Monoclinic Pb3MoO6 from first principles

Pb3MoO6 was derived from Ca3MoO6 (C2/m) by replacing Ca by Pb.

How was it computed?
VASP relaxed the cell in HSE06, with PBE PAW potentials (O, Mo_sv, Pb_d), a 520 eV cutoff, Gaussian smearing of 0.1 eV, 25% exact exchange screened at 0.2 1/Å, and energies, forces and stresses corrected to twice the k-points along each axis by r2SCAN's change. A copy was also relaxed with r2SCAN (VASP) and the machine-learned potential PET-OMAD-S.

Computing times, on virtual CPUs of a shared Intel Xeon server
Method | k-points | One run
HSE06 (VASP) | 3×3×3 | 13 min on 16 CPUs
r2SCAN (VASP) | 7×7×7 | 4.3 min on 4 CPUs
mBJ (VASP) | 7×7×7 | 13 min on 6 CPUs
TM (VASP) | 7×7×7 | 26 min on 6 CPUs
M06-SX (VASP) | 3×3×3 | 9.4 min on 16 CPUs
PET-OMAD-S | n/a | under 1 s on 1 CPU
One run is the wall time to compute the 10-atom cell from scratch, at fixed geometry with those k-points, plus any analysis of its bands, orbitals and charges, which differs between methods. Semilocal runs correct the energies, forces and stresses of HSE06 (VASP) and M06-SX (VASP) for a coarse k-mesh, and a single run's time leaves them out.

A machine-learned potential finds that this structure, once disturbed, distorts and gains at least 12 meV per atom. Spin-orbit coupling is left out of the properties listed below, though the crystal holds Pb. The HSE06 k-mesh is coarse, which can put its gap about 0.05 eV off.

Where are the atoms?
The crystal is monoclinic (C2/m). Its primitive cell in extended XYZ format, in Å:
10
Lattice="4.9653 -2.8897 -0.0876 4.9653 2.8897 -0.0876 -3.2662 0 5.4735" pbc="T T T"
O 2.294 0 1.119
O 4.37 0 4.179
O 4.506 -1.373 1.893
O 2.159 1.373 3.405
O 2.159 -1.373 3.405
O 4.506 1.373 1.893
Pb 0 0 0
Pb 0.119 0 3.719
Pb 6.545 0 1.579
Mo 3.332 0 2.649

What does the calculation predict?
Band gap (eV): HSE06 gives 1.99, r2SCAN gives 1.18
Formation energy (eV/atom): HSE06 gives −1.403, r2SCAN gives −1.620
Volume per atom (Å³): HSE06 gives 15.54, r2SCAN gives 15.47, PET-OMAD-S gives 15.13
Bulk modulus (GPa): PET-OMAD-S gives 83
Harmonic-mean electron mass (m_e): HSE06 gives 0.663, r2SCAN gives 0.701

In HSE06 the gap is direct.

What is known of its stability?
At 0 K, PET-OMAD-S finds it unstable, with imaginary vibration at the zone centre (down to 91i cm⁻¹).